Computed properties of Sc2HfZr3Al6 (P1)

Sc2HfZr3Al6 was derived from ScZr2Al3 (Imma) by replacing 25% of the Zr by Hf in an ordered pattern, then rearranging the Hf and Zr atoms into a pattern of space group P1.

Structure relaxed by r2SCAN in our DFT code. Also run on that structure: the hybrid HSE06 (our DFT code). Relaxed separately: PBEsol (our DFT code).

Computing times, on virtual CPUs of a shared AMD EPYC server
Method | k-points | One run
r2SCAN (our DFT code) | 5×5×5 | 5 min on 4 CPUs
r2SCAN (VASP) | 5×5×5 | not given
PBEsol (our DFT code) | 5×5×5 | 3 min on 4 CPUs
HSE06 (our DFT code) | 5×5×5 | 2.9 min on 16 CPUs
One run is the wall time to compute the 24-atom cell from scratch, at fixed geometry with those k-points, plus any analysis of its bands, orbitals and charges, which differs between methods.

HSE06 tends to make a metal's bands too wide and its moments too large, so a GGA is often nearer to measurement. The density of states is a broadened average over interpolated bands, and can be 20% or more from the value at the Fermi level itself.

The crystal is triclinic (P1). Its primitive cell in POSCAR format:
Sc2HfZr3Al6
1.0
2.1423 4.1637 -6.4286
-2.1439 -4.164 -6.4294
-8.5734 0.0005 -0.0011
Al Sc Hf Zr
12 4 2 6
Direct
0.4977 0.501 0.7465
0.4987 0.5027 0.2517
0.0007 0.0005 0.0027
0.9992 0.9995 0.4974
0.8354 0.8326 0.7483
0.8366 0.8345 0.2528
0.1657 0.1697 0.7488
0.1615 0.1663 0.2489
0.3326 0.3386 0.501
0.331 0.3372 0.9958
0.6664 0.6655 0.0002
0.6659 0.6653 0.5003
0.5852 0.0811 0.876
0.579 0.0871 0.373
0.4176 0.9183 0.6242
0.4159 0.919 0.1248
0.2478 0.7506 0.3755
0.0824 0.584 0.6234
0.2488 0.7501 0.8734
0.7459 0.2548 0.1229
0.7527 0.2471 0.6263
0.9179 0.4189 0.8735
0.9166 0.4192 0.3757
0.0818 0.5838 0.1258

In r2SCAN another ordering, of space group Imm2, lies 3 meV/atom lower.

Property | r2SCAN | HSE06 | PBEsol
Formation energy (eV/atom) | −0.466 | n/a | −0.438
Volume per atom (Å³) | 19.13 | n/a | 18.69
Density of states within 0.4 eV of E_F (states/eV per atom) | 0.70 | 0.57 | 0.76

It has no band gap in r2SCAN, and the states at the Fermi level are mainly Zr d and Sc d. It has none in HSE06 either.